Monoclinic Cs5RbBr6 from first principles

This crystal was derived from Cs5RbI6 (P2/m; itself made from CsI by substitution) by replacing I by Br.

The geometry is from PBE (GPAW, 450 eV cutoff) under symmetry constraints. Single-point runs followed with G0W0@PBE (VASP). Values from the machine-learned potential PET-MAD-S 1.6 follow a separate relaxation.

Computing times, on virtual CPUs of a shared server
Method | k-points | One run
PBE (GPAW) | 3×6×2 | 4.2 min on 2 CPUs
r2SCAN (Quantum ESPRESSO) | 3×6×2 | not given
HSE06 (VASP) | 2×3×1 | not given
G0W0@PBE (VASP) | 1×3×1 | not given
PET-MAD-S 1.6 | n/a | under 1 s on 1 CPU
One run is the wall time to compute the 12-atom cell from scratch, at fixed geometry with those k-points, plus any analysis of its bands, orbitals and charges, which differs between methods.

The G0W0@PBE gap is rough, as its k-mesh is coarse. The formation energy's elemental references include the Br2 molecule.

Property | Method and value
Band gap (eV) | PBE gives 4.18, G0W0@PBE gives 6.50
Formation energy (eV/atom) | PBE gives −1.837, PET-MAD-S 1.6 gives −2.123
Volume per atom (Å³) | PBE gives 41.48, PET-MAD-S 1.6 gives 39.63
Bulk modulus (GPa) | PBE gives 13, PET-MAD-S 1.6 gives 14
Harmonic-mean electron mass (m_e) | PBE gives 0.327
Shear modulus (GPa) | PBE gives 7, PET-MAD-S 1.6 gives 10

In PBE the gap is nearly direct; the valence edge is mainly Br p; the conduction edge is mainly Br s and Cs s.

At 0 K, PBE finds no imaginary vibration at the zone centre.

data_Cs5RbBr6
_symmetry_space_group_name_H-M 'P2/m'
_symmetry_Int_Tables_number 10
_cell_length_a 9.753
_cell_length_b 4.36
_cell_length_c 12.339
_cell_angle_alpha 90
_cell_angle_beta 108.43
_cell_angle_gamma 90
loop_
_atom_site_label
_atom_site_fract_x
_atom_site_fract_y
_atom_site_fract_z
Rb1 0 0 0
Br1 0.0002 0.5 0.756
Br2 0.332 0.5 0.5836
Br3 0.3257 0.5 0.0809
Cs1 0.3323 0 0.3315
Cs2 0 0 0.5
Cs3 0.6672 0 0.1652

Cs has 8 Br at 3.76 to 3.84 Å; Rb has 8 Br at 3.72 Å.